Mo3Ge4Si2 (C222)

Mo3Ge4Si2 was modelled from Ta3Ge4Si2 (C222; itself made from TaGe2 by substitution) by replacing Ta by Mo.

Method
We optimised the atoms and lattice with plane-wave r2SCAN in our DFT code, keeping the symmetry. We then ran the hybrid HSE06 (our DFT code) on the result. For comparison we relaxed it with PBEsol (our DFT code) and the machine-learned potential PET-MAD-S 1.6.

Computing times, on virtual CPUs of a shared AMD EPYC server
Method | k-points | One run
r2SCAN (our DFT code) | 7×7×5 | 64 s on 1 CPU
PBEsol (our DFT code) | 7×7×5 | 56 s on 1 CPU
SCAN (GPAW) | 7×7×5 | not given
HSE06 (our DFT code) | 7×7×5 | 1.7 min on 4 CPUs
PET-MAD-S 1.6 | n/a | under 1 s on 1 CPU
One run is the wall time to compute the 9-atom cell from scratch, at fixed geometry with those k-points, plus any analysis of its bands, orbitals and charges, which differs between methods.

Properties
Property | Method and value
Band gap (eV) | r2SCAN gives 0.00, HSE06 gives 0.30, PBEsol gives 0.00
Formation energy (eV/atom) | r2SCAN gives −0.158, PBEsol gives −0.305, PET-MAD-S 1.6 gives −0.183
Volume per atom (Å³) | r2SCAN gives 14.45, PBEsol gives 14.29, PET-MAD-S 1.6 gives 14.40
Bulk modulus (GPa) | PBEsol gives 193, PET-MAD-S 1.6 gives 165
Harmonic-mean electron mass (m_e) | HSE06 gives 0.446
Harmonic-mean hole mass (m_e) | HSE06 gives 0.47
Shear modulus (GPa) | PBEsol gives 129, PET-MAD-S 1.6 gives 129

It has no band gap in r2SCAN.

Stability
At 0 K, PBEsol finds no imaginary vibration at the zone centre.

Structure
The crystal is orthorhombic (C222). Its primitive cell in extended XYZ format, in Å:
9
Lattice="2.3611 -4.1058 0 2.3611 4.1058 0 0 0 6.7072" pbc="T T T"
Si 2.361 -2.74 0
Si 2.361 2.74 0
Ge 1.164 0.691 4.495
Ge 1.164 -0.691 2.213
Ge 3.558 0.691 2.213
Ge 3.558 -0.691 4.495
Mo 1.181 -2.053 4.508
Mo 2.361 0 0
Mo 1.181 2.053 2.199